Crystal record: Cu2V2O6Te (C2/m)

The starting structure is that of Li2Cu2TeO6 (C2/m), with Cu replaced by V, and Li replaced by Cu.

VASP relaxed the atoms and the lattice in PBE+U, with PBE PAW potentials (O, V_pv, Cu, Te), a 520 eV cutoff, Gaussian smearing of 0.05 eV, U = 3.25 eV on V d and 5×5×4 k-points along the computed cell's own vectors. r2SCAN was run once at that geometry, with no U, from the same starting spins. The spins are collinear and spin–orbit coupling is left out, so no moment has an orbital part. An atom's moment is the part within a sphere round it, so the atoms' moments needn't add up to the cell's. In a test, such moments on V to Ni lay typically 0.2 to 0.4 μB from measured ordered moments. In a test, a search of spin orders like the one below ended with antiparallel spins for three in four known antiferromagnets, and with parallel ones for seven in eight ferromagnets.

Computing times, on virtual CPUs of a shared Intel Xeon server
Method | k-points | Work | Runs | Total CPU time
PBE+U (VASP) | 5×5×4 | 1 cell of 11 atoms, relaxed | 7 | 2.3 h
r2SCAN (VASP) | 5×5×4 | 1 cell of 11 atoms, fixed geometry | 1 | 27 min
A total includes any relaxation, mostly from another method's geometry, and further runs for band edges, spin states, other properties or references, whose cells and meshes can differ.

A machine-learned potential finds that the relaxed structure, once disturbed, distorts and gains about 9 meV per atom or more. The atoms moved far, or the cell changed much in shape, as it relaxed. So its bonds may not be those of the starting structure. The PBE+U formation energy is against the pure elements, each relaxed by the same method but with no U on V. It includes the fitted corrections of Wang et al. (2021) that the Materials Project uses: −0.687 eV for each O and −1.700 eV for each V. In a test on known compounds, such values lay typically 0.05 eV per atom from measured enthalpies, and over 0.18 in one case of ten. It doesn't show whether the crystal is stable against other compounds.

Net spin moment of the 11-atom cell: PBE+U gives 4.00 μB, r2SCAN gives 4.00 μB
Formation energy: PBE+U gives −1.619 eV/atom
Volume: PBE+U gives 14.23 Å³ per atom

In PBE+U the state given has parallel spins, and a gap at the computed k-points. Its spins started with sizes of 3 μB on V and 1 μB on Cu. The crystal was first relaxed from a start with parallel spins, and two other patterns of signs were then tried at that geometry. The first state is the one given. The nearest other had antiparallel spins that cancel, and lay within 1 meV per atom of V of it, above or below. So small a difference leaves the true order open. The relaxation kept the symmetry of the atoms and their starting spins. Any distortions of under 0.02 Å were then averaged out.

The crystal is monoclinic (C2/m). Its 11-atom cell in JSON:
{"lattice_angstrom": [[2.6258, -4.8019, 1.0456], [2.6258, 4.8019, 1.0456], [-0.4115, 0.0, 6.0437]], "species": ["O", "O", "O", "O", "O", "O", "V", "V", "Cu", "Cu", "Te"], "fractional": [[0.3969, 0.3969, 0.8342], [0.6031, 0.6031, 0.1658], [0.7107, 0.0694, 0.8201], [0.0694, 0.7107, 0.8201], [0.2893, 0.9306, 0.1799], [0.9306, 0.2893, 0.1799], [0.3395, 0.6605, 0.0], [0.6605, 0.3395, 0.0], [0.8195, 0.1805, 0.5], [0.1805, 0.8195, 0.5], [0.0, 0.0, 0.0]]}

Spin moments in μB, in the same order of atoms:
PBE+U: −0.01 −0.01 −0.01 −0.01 −0.01 −0.01 1.92 1.92 0.00 0.00 0.02
r2SCAN: −0.03 −0.03 −0.03 −0.03 −0.03 −0.03 1.93 1.93 −0.01 −0.01 0.02